Relaxed structures: MnFeNi6

In MnFeNi6, every Ni atom was replaced by Co, Pd or Pt. Each began in the structure of MnFeNi6, and the atoms and the lattice relaxed within its symmetry.

MnFeNi6 (P4/mmm), spin-polarized, relaxed in PBEsol (VASP):
{"group": "P4/mmm", "cell": {"a": 4.946, "c": 3.506}, "sites": [["Fe", "1c", 0.5, 0.5, 0], ["Mn", "1a", 0, 0, 0], ["Ni", "2f", 0, 0.5, 0], ["Ni", "4k", 0.2524, 0.2524, 0.5]]}

MnFePd6 (P4/mmm), spin-polarized, relaxed in PBEsol (VASP):
{"group": "P4/mmm", "cell": {"a": 5.425, "c": 3.839}, "sites": [["Fe", "1c", 0.5, 0.5, 0], ["Mn", "1a", 0, 0, 0], ["Pd", "2f", 0, 0.5, 0], ["Pd", "4k", 0.2522, 0.2522, 0.5]]}

MnFePt6 (P4/mmm), spin-polarized, relaxed in PBEsol (VASP):
{"group": "P4/mmm", "cell": {"a": 5.46, "c": 3.873}, "sites": [["Fe", "1c", 0.5, 0.5, 0], ["Mn", "1a", 0, 0, 0], ["Pt", "2f", 0, 0.5, 0], ["Pt", "4k", 0.2518, 0.2518, 0.5]]}

MnFePd6 (P4/mmm), held on the lattice of MnFeNi6, spin-polarized, relaxed in PBEsol (VASP):
{"group": "P4/mmm", "cell": {"a": 4.946, "c": 3.506}, "sites": [["Fe", "1c", 0.5, 0.5, 0], ["Mn", "1a", 0, 0, 0], ["Pd", "2f", 0, 0.5, 0], ["Pd", "4k", 0.2509, 0.2509, 0.5]]}
